Crystal record: Cd2Pb2Se3Te (P3m1)

Cd2Pb2Se3Te was derived from Cd2Hg2Se3Te (P3m1; itself made from CdSe by substitution) by replacing Hg by Pb.

Method
We optimised the atoms and lattice with plane-wave r2SCAN in VASP, keeping the symmetry. We then ran the hybrid HSE06 (VASP) on the result. For comparison we relaxed it with PBEsol (GPAW).

Computing times, on virtual CPUs of a shared AMD EPYC server
Method | k-points | One run
r2SCAN (VASP) | 7×7×2 | not given
PBEsol (GPAW) | 7×7×2 | 2.5 min on 2 CPUs
TASK (VASP) | 7×7×2 | not given
TASK (GPAW) | 7×7×2 | 4.4 min on 8 CPUs
HSE06 (VASP) | 4×4×1 | not given
PBE0 (PySCF) | 4×4×1 | not given
PBE0 (VASP) | 4×4×1 | not given
HSE06+BSE (VASP) | 7×7×2 | not given
One run is the wall time to compute the 8-atom cell from scratch, at fixed geometry with those k-points, plus any analysis of its bands, orbitals and charges, which differs between methods. The time of a method with +BSE in its name includes its semilocal bands and screening, but not the run whose gap it borrows.

A machine-learned potential finds that this structure, once disturbed, distorts and gains at least 55 meV per atom. Spin-orbit coupling is left out of the properties listed below, though the crystal holds Pb and Te. Optical values are for the mean permittivity over polarisations, from direct transitions, broadened by 0.1 eV or more, and lack excitons, local fields and phonons. They have a k-mesh of their own (10×10×4), which can leave them a few per cent off. For HSE06 they come from the transitions of r2SCAN, all moved by the difference between the direct gaps, which can jump by a few tenths of an eV where that gap changes its k-point or its bands. The onset of absorption is not the band gap. In tests on known crystals, it was typically 23% too low in PBEsol and 8% too low in r2SCAN, but 9% too high with the hybrid HSE06.

Structure
Trigonal, P3m1 (No. 156), with a = 4.504 Å, c = 16.175 Å
Se 1c (2/3, 1/3, 0.4454), 1c (2/3, 1/3, 0.9261), 1b (1/3, 2/3, 0.6560)
Cd 1c (2/3, 1/3, 0.2786), 1b (1/3, 2/3, 0.4879)
Te 1b (1/3, 2/3, 0.2140)
Pb 1c (2/3, 1/3, 0.7353), 1b (1/3, 2/3, 0.0084)

Properties
Property | Method and value
Band gap (eV) | r2SCAN gives 1.06, HSE06 gives 1.45, PBEsol gives 0.71
Formation energy (eV/atom) | r2SCAN gives −0.545, PBEsol gives −0.367
Volume per atom (Å³) | r2SCAN gives 35.53, PBEsol gives 34.27
Onset of strong absorption (10 per μm), in eV | r2SCAN gives 1.96, HSE06 gives 2.32, PBEsol gives 1.65

In r2SCAN the gap is direct; the valence edge is mainly Te p. PBE0 typically makes a semiconductor's gap 0.5 eV too wide. The hybrid PBE0 in the program VASP disagrees on the band gap, giving 2.10 eV. PBE0 typically makes a semiconductor's gap 0.5 eV too wide. The hybrid PBE0 in the program PySCF disagrees on the band gap, giving 1.95 eV.

Stability
At 0 K, the machine-learned potential PET-MAD-S 1.6 finds it unstable, with imaginary vibration at the zone centre (down to 32i cm⁻¹).